CoAuC4 (R-3m)

This crystal was modelled from CoNiC4 (R-3m; itself made from CoSi2 by substitution) by replacing Ni by Au.

How was it computed?
PBEsol: plane-wave DFT (Quantum ESPRESSO), gave the structure

Computing times, on virtual CPUs of a shared server
Method | k-points | One run
PBEsol (Quantum ESPRESSO) | 14×14×14 | 3 min on 8 CPUs
r2SCAN (VASP) | 14×14×14 | not given
One run is the wall time to compute the 6-atom cell from scratch, at fixed geometry with those k-points, plus any analysis of its bands, orbitals and charges, which differs between methods.

The cell's proportions changed by 28% as it relaxed. A machine-learned potential finds that this structure, once disturbed, distorts and gains at least 1075 meV per atom. The density of states is a broadened average over interpolated bands, and can be 20% or more from the value at the Fermi level itself. The properties listed below are for a state with no moment on Co. The formation energy's elemental references include diamond-cubic C.

What does the calculation predict?
Formation energy (eV/atom): PBEsol gives 2.088
Volume per atom (Å³): PBEsol gives 9.36
Density of states at E_F (states/eV per atom): PBEsol gives 0.39

It has no band gap in PBEsol. The machine-learned potential PET-OMat-S has no result, as its cell changes shape by over a third as it relaxes.

What is known of its stability?
In PBEsol it is unstable against its elements.

Where are the atoms?
data_CoAuC4
_symmetry_space_group_name_H-M 'R-3m'
_symmetry_Int_Tables_number 166
_cell_length_a 3.251
_cell_length_b 3.251
_cell_length_c 18.416
_cell_angle_alpha 90
_cell_angle_beta 90
_cell_angle_gamma 120
loop_
_atom_site_label
_atom_site_fract_x
_atom_site_fract_y
_atom_site_fract_z
C1 0 0 0.1055
C2 0 0 0.3638
Co1 0 0 0
Au1 0 0 0.5